Relaxed structures: Zr6MnS2

One point defect at a time was put into Zr6MnS2: S vacancy; Mn-on-S antisite; Ar interstitial. The perfect cell has 27 atoms. Its lattice was held, and the atoms relaxed.

Zr6MnS2 (P31m), spin-polarized, relaxed in PBEsol:
{"group": "P31m", "cell": {"a": 7.283, "c": 3.475}, "sites": [["Mn", "1a", 0, 0, 0.001], ["S", "2b", "1/3", "2/3", 0.4997], ["Zr", "3c", 0, 0.2523, 0.5001], ["Zr", "3c", 0, 0.5808, 0.9997]]}

A neutral S vacancy in Zr6MnS2 (P31m), 27-atom cell, spin-polarized, relaxed in PBEsol:
{"group": "R3", "cell": {"a": 12.615, "c": 10.424}, "sites": [["Mn", "9b", 0.0003, 0.6599, 0.6665], ["S", "3a", 0, 0, 0.4984], ["S", "3a", 0, 0, 0.8361], ["S", "9b", 0.0012, 0.3336, 0.1665], ["Zr", "9b", 0.0547, 0.1927, 0.6683], ["Zr", "9b", 0.0579, 0.2018, 0.3409], ["Zr", "9b", 0.0587, 0.2052, 0.9905], ["Zr", "9b", 0.1655, 0.7482, 0.5001], ["Zr", "9b", 0.1685, 0.7513, 0.1689], ["Zr", "9b", 0.176, 0.7483, 0.8312]]}

A neutral Mn-on-S antisite in Zr6MnS2 (P31m), 27-atom cell, spin-polarized, relaxed in PBEsol:
{"group": "R3", "cell": {"a": 12.615, "c": 10.424}, "sites": [["Mn", "3a", 0, 0, 0.1651], ["Mn", "9b", 0.005, 0.6689, 0.9998], ["S", "3a", 0, 0, 0.5007], ["S", "3a", 0, 0, 0.8341], ["S", "9b", 0.0019, 0.3345, 0.1669], ["Zr", "9b", 0.053, 0.1895, 0.6669], ["Zr", "9b", 0.0573, 0.1996, 0.9973], ["Zr", "9b", 0.0578, 0.198, 0.3357], ["Zr", "9b", 0.1668, 0.7496, 0.501], ["Zr", "9b", 0.1687, 0.7506, 0.1678], ["Zr", "9b", 0.1709, 0.7516, 0.8313]]}

A neutral Ar interstitial in Zr6MnS2 (P31m), 27-atom cell, spin-polarized, relaxed in PBEsol:
28
Lattice="3.6417 6.3076 -3.4748 3.6417 -6.3076 -3.4748 -7.2834 0 -3.4748" pbc="T T T"
Zr -1.51 -2.659 -6.955
Mn -0.033 -0.106 -7.031
Ar 0.287 3.094 -6.969
Zr 2.999 0.207 -6.908
Zr -1.943 2.242 -6.898
Mn -3.597 6.219 -6.919
S -3.714 -1.766 -5.587
Zr -2.643 -4.772 -5.288
S 0.098 -4.24 -5.262
Zr 0.973 -1.599 -5.313
Zr 5.432 -0.05 -5.258
S 3.666 -2.159 -5.218
Zr -1.808 -0.049 -5.189
Zr 0.898 1.545 -5.161
S 3.615 2.076 -5.209
Zr -2.694 4.603 -5.241
S -3.748 2.037 -5.147
S -0.103 4.555 -4.849
Zr 2.955 0.114 -3.563
Zr 2.183 -3.653 -3.476
Zr -0.991 -2.701 -3.499
Zr -1.499 2.58 -3.486
Zr 2.071 3.613 -3.461
Mn 0.037 -0.171 -3.428
Zr -4.208 0.04 -3.45
Zr -1.795 -0.033 -1.699
Zr 0.9 1.53 -1.719
Zr 1.009 -1.692 -1.599
